CsFeBO3 (P212121)

The starting structure is that of RbMgBO3 (P213), with Mg replaced by Fe, and Rb replaced by Cs.

VASP relaxed the atoms and the lattice in PBE+U, with PBE PAW potentials (B, O, Fe_pv, Cs_sv), a 520 eV cutoff, Gaussian smearing of 0.05 eV, U = 5.3 eV on Fe d and 3×3×3 k-points along the computed cell's own vectors. r2SCAN was run once at that geometry, with no U, from the same starting spins. The spins are collinear and spin–orbit coupling is left out, so no moment has an orbital part. An atom's moment is the part within a sphere round it, so the atoms' moments needn't add up to the cell's. In a test, such moments on V to Ni lay typically 0.2 to 0.4 μB from measured ordered moments. In a test, a search of spin orders like the one below ended with antiparallel spins for three in four known antiferromagnets, and with parallel ones for seven in eight ferromagnets.

Computing times, on virtual CPUs of a shared Intel Xeon server
Method | k-points | Work | Runs | Total CPU time
PBE+U (VASP) | 3×3×3 | 1 cell of 24 atoms, relaxed | 6 | 2 h
r2SCAN (VASP) | 3×3×3 | 1 cell of 24 atoms, fixed geometry | 1 | 67 min
A total includes any relaxation, mostly from another method's geometry, and further runs for band edges, spin states, other properties or references, whose cells and meshes can differ.

A machine-learned potential finds that the relaxed structure, once disturbed, distorts and gains about 12 meV per atom or more. The relaxed crystal lies within 0.1 Å of the higher symmetry P213. In a test of crystals so near a higher symmetry, about one in twenty had stopped over 1 meV per atom short of its minimum. The PBE+U formation energy is against the pure elements, each relaxed by the same method but with no U on Fe. It includes the fitted corrections of Wang et al. (2021) that the Materials Project uses: −0.687 eV for each O and −2.256 eV for each Fe. In a test on known compounds, such values lay typically 0.05 eV per atom from measured enthalpies, and over 0.18 in one case of ten. It doesn't show whether the crystal is stable against other compounds.

The crystal is orthorhombic (P212121). Its 24-atom cell in fractional coordinates:
a, b, c = 7.319, 7.286, 7.294 Å; α, β, γ = 90°, 90°, 90°
B 0.1447 0.3546 0.6441
B 0.3553 0.6454 0.1441
B 0.8553 0.8546 0.8559
B 0.6447 0.1454 0.3559
O 0.0059 0.351 0.7733
O 0.2265 0.5059 0.1477
O 0.8507 0.7249 0.9944
O 0.5059 0.149 0.2267
O 0.7265 0.9941 0.8523
O 0.3507 0.7751 0.0056
O 0.9941 0.851 0.7267
O 0.7735 0.0059 0.3523
O 0.1493 0.2249 0.5056
O 0.4941 0.649 0.2733
O 0.2735 0.4941 0.6477
O 0.6493 0.2751 0.4944
Fe 0.1097 0.6089 0.8902
Fe 0.6097 0.8911 0.1098
Fe 0.8903 0.1089 0.6098
Fe 0.3903 0.3911 0.3902
Cs 0.6101 0.3905 0.8895
Cs 0.1101 0.1095 0.1105
Cs 0.8899 0.6095 0.3895
Cs 0.3899 0.8905 0.6105

Spin moments in μB, in the same order of atoms:
PBE+U: 0.00 0.00 0.00 0.00 0.00 0.01 0.03 0.00 0.01 0.03 0.00 −0.01 −0.03 0.00 −0.01 −0.03 3.74 3.74 −3.74 −3.74 0.00 0.00 0.00 0.00
r2SCAN: 0.00 0.00 0.00 0.00 0.00 0.02 0.06 0.00 0.02 0.06 0.00 −0.02 −0.06 0.00 −0.02 −0.06 3.62 3.62 −3.62 −3.62 0.00 0.00 0.00 0.00

Net spin moment of the 24-atom cell: PBE+U gives 0.00 μB, r2SCAN gives 0.00 μB
Formation energy: PBE+U gives −2.226 eV/atom
Volume: PBE+U gives 16.21 Å³ per atom

In PBE+U the state given has antiparallel spins that cancel, and a gap at the computed k-points. Its spins started with sizes of 5 μB on Fe. The crystal was first relaxed from a start with parallel spins, and two other patterns of signs were then tried at that geometry. The lower lay 22 meV per atom of Fe below the first state, so it was relaxed in its turn and is the one given. The first had parallel spins, with a net moment of 16.00 μB for this cell. An order that wasn't tried may lie lower. The relaxation kept the symmetry of the atoms and their starting spins. Any distortions of under 0.02 Å were then averaged out. The crystal started in the space group P213 and ended in P212121. That change may belong to this one state at 0 K, and need not be seen in a sample.